Relaxed structures: PbSnTe2

A uniaxial stress strained PbSnTe2 along [001]. Positive strain is tensile. The atoms and the rest of the lattice relaxed, so that the only stress is the imposed one.

PbSnTe2 (P4/mmm), relaxed in WC (GPAW):
{"group": "P4/mmm", "cell": {"a": 4.497, "c": 6.363}, "sites": [["Pb", "1c", 0.5, 0.5, 0], ["Sn", "1b", 0, 0, 0.5], ["Te", "1a", 0, 0, 0], ["Te", "1d", 0.5, 0.5, 0.5]]}

PbSnTe2 (P4/mmm), relaxed in r2SCAN+SOC (VASP):
{"group": "P4/mmm", "cell": {"a": 4.564, "c": 6.456}, "sites": [["Pb", "1c", 0.5, 0.5, 0], ["Sn", "1b", 0, 0, 0.5], ["Te", "1a", 0, 0, 0], ["Te", "1d", 0.5, 0.5, 0.5]]}

PbSnTe2 (P4/mmm), relaxed in vdW-DF-cx (SIESTA):
{"group": "P4/mmm", "cell": {"a": 4.554, "c": 6.442}, "sites": [["Pb", "1c", 0.5, 0.5, 0], ["Sn", "1b", 0, 0, 0.5], ["Te", "1a", 0, 0, 0], ["Te", "1d", 0.5, 0.5, 0.5]]}

PbSnTe2 (P4/mmm), +0.8% uniaxial strain along [001], relaxed in r2SCAN (VASP):
{"group": "P4/mmm", "cell": {"a": 4.565, "c": 6.51}, "sites": [["Pb", "1c", 0.5, 0.5, 0], ["Sn", "1b", 0, 0, 0.5], ["Te", "1a", 0, 0, 0], ["Te", "1d", 0.5, 0.5, 0.5]]}

PbSnTe2 (P4/mmm), +0.8% uniaxial strain along [001], relaxed in PBEsol (VASP):
{"group": "P4/mmm", "cell": {"a": 4.504, "c": 6.425}, "sites": [["Pb", "1c", 0.5, 0.5, 0], ["Sn", "1b", 0, 0, 0.5], ["Te", "1a", 0, 0, 0], ["Te", "1d", 0.5, 0.5, 0.5]]}

PbSnTe2 (P4/mmm), +0.8% uniaxial strain along [001], relaxed in WC (GPAW):
{"group": "P4/mmm", "cell": {"a": 4.496, "c": 6.413}, "sites": [["Pb", "1c", 0.5, 0.5, 0], ["Sn", "1b", 0, 0, 0.5], ["Te", "1a", 0, 0, 0], ["Te", "1d", 0.5, 0.5, 0.5]]}

PbSnTe2 (P4/mmm), +0.8% uniaxial strain along [001], relaxed in vdW-DF-cx (SIESTA):
{"group": "P4/mmm", "cell": {"a": 4.554, "c": 6.494}, "sites": [["Pb", "1c", 0.5, 0.5, 0], ["Sn", "1b", 0, 0, 0.5], ["Te", "1a", 0, 0, 0], ["Te", "1d", 0.5, 0.5, 0.5]]}

PbSnTe2 (P4/mmm), +1.6% uniaxial strain along [001], relaxed in r2SCAN (VASP):
{"group": "P4/mmm", "cell": {"a": 4.564, "c": 6.561}, "sites": [["Pb", "1c", 0.5, 0.5, 0], ["Sn", "1b", 0, 0, 0.5], ["Te", "1a", 0, 0, 0], ["Te", "1d", 0.5, 0.5, 0.5]]}

PbSnTe2 (P4/mmm), +1.6% uniaxial strain along [001], relaxed in PBEsol (VASP):
{"group": "P4/mmm", "cell": {"a": 4.503, "c": 6.476}, "sites": [["Pb", "1c", 0.5, 0.5, 0], ["Sn", "1b", 0, 0, 0.5], ["Te", "1a", 0, 0, 0], ["Te", "1d", 0.5, 0.5, 0.5]]}

PbSnTe2 (P4/mmm), +1.6% uniaxial strain along [001], relaxed in WC (GPAW):
{"group": "P4/mmm", "cell": {"a": 4.494, "c": 6.464}, "sites": [["Pb", "1c", 0.5, 0.5, 0], ["Sn", "1b", 0, 0, 0.5], ["Te", "1a", 0, 0, 0], ["Te", "1d", 0.5, 0.5, 0.5]]}

PbSnTe2 (P4/mmm), +1.6% uniaxial strain along [001], relaxed in vdW-DF-cx (SIESTA):
{"group": "P4/mmm", "cell": {"a": 4.553, "c": 6.546}, "sites": [["Pb", "1c", 0.5, 0.5, 0], ["Sn", "1b", 0, 0, 0.5], ["Te", "1a", 0, 0, 0], ["Te", "1d", 0.5, 0.5, 0.5]]}

PbSnTe2 (P4/mmm), +2.4% uniaxial strain along [001], relaxed in r2SCAN (VASP):
{"group": "P4/mmm", "cell": {"a": 4.562, "c": 6.613}, "sites": [["Pb", "1c", 0.5, 0.5, 0], ["Sn", "1b", 0, 0, 0.5], ["Te", "1a", 0, 0, 0], ["Te", "1d", 0.5, 0.5, 0.5]]}

PbSnTe2 (P4/mmm), +2.4% uniaxial strain along [001], relaxed in PBEsol (VASP):
{"group": "P4/mmm", "cell": {"a": 4.501, "c": 6.527}, "sites": [["Pb", "1c", 0.5, 0.5, 0], ["Sn", "1b", 0, 0, 0.5], ["Te", "1a", 0, 0, 0], ["Te", "1d", 0.5, 0.5, 0.5]]}

PbSnTe2 (P4/mmm), +2.4% uniaxial strain along [001], relaxed in WC (GPAW):
{"group": "P4/mmm", "cell": {"a": 4.493, "c": 6.515}, "sites": [["Pb", "1c", 0.5, 0.5, 0], ["Sn", "1b", 0, 0, 0.5], ["Te", "1a", 0, 0, 0], ["Te", "1d", 0.5, 0.5, 0.5]]}

PbSnTe2 (P4/mmm), +2.4% uniaxial strain along [001], relaxed in r2SCAN+SOC (VASP):
{"group": "P4/mmm", "cell": {"a": 4.558, "c": 6.61}, "sites": [["Pb", "1c", 0.5, 0.5, 0], ["Sn", "1b", 0, 0, 0.5], ["Te", "1a", 0, 0, 0], ["Te", "1d", 0.5, 0.5, 0.5]]}

PbSnTe2 (P4/mmm), +2.4% uniaxial strain along [001], relaxed in vdW-DF-cx (SIESTA):
{"group": "P4/mmm", "cell": {"a": 4.552, "c": 6.597}, "sites": [["Pb", "1c", 0.5, 0.5, 0], ["Sn", "1b", 0, 0, 0.5], ["Te", "1a", 0, 0, 0], ["Te", "1d", 0.5, 0.5, 0.5]]}

PbSnTe2 (P4/mmm), +2.4% uniaxial strain along [001], other dimensions held, relaxed in r2SCAN (VASP):
{"group": "P4/mmm", "cell": {"a": 4.567, "c": 6.613}, "sites": [["Pb", "1c", 0.5, 0.5, 0], ["Sn", "1b", 0, 0, 0.5], ["Te", "1a", 0, 0, 0], ["Te", "1d", 0.5, 0.5, 0.5]]}

PbSnTe2 (P4/mmm), +2.4% uniaxial strain along [001], other dimensions held, relaxed in PBEsol (VASP):
{"group": "P4/mmm", "cell": {"a": 4.505, "c": 6.527}, "sites": [["Pb", "1c", 0.5, 0.5, 0], ["Sn", "1b", 0, 0, 0.5], ["Te", "1a", 0, 0, 0], ["Te", "1d", 0.5, 0.5, 0.5]]}

PbSnTe2 (P4/mmm), +2.4% uniaxial strain along [001], other dimensions held, relaxed in WC (GPAW):
{"group": "P4/mmm", "cell": {"a": 4.497, "c": 6.515}, "sites": [["Pb", "1c", 0.5, 0.5, 0], ["Sn", "1b", 0, 0, 0.5], ["Te", "1a", 0, 0, 0], ["Te", "1d", 0.5, 0.5, 0.5]]}

PbSnTe2 (P4/mmm), +2.4% uniaxial strain along [001], other dimensions held, relaxed in vdW-DF-cx (SIESTA):
{"group": "P4/mmm", "cell": {"a": 4.554, "c": 6.597}, "sites": [["Pb", "1c", 0.5, 0.5, 0], ["Sn", "1b", 0, 0, 0.5], ["Te", "1a", 0, 0, 0], ["Te", "1d", 0.5, 0.5, 0.5]]}
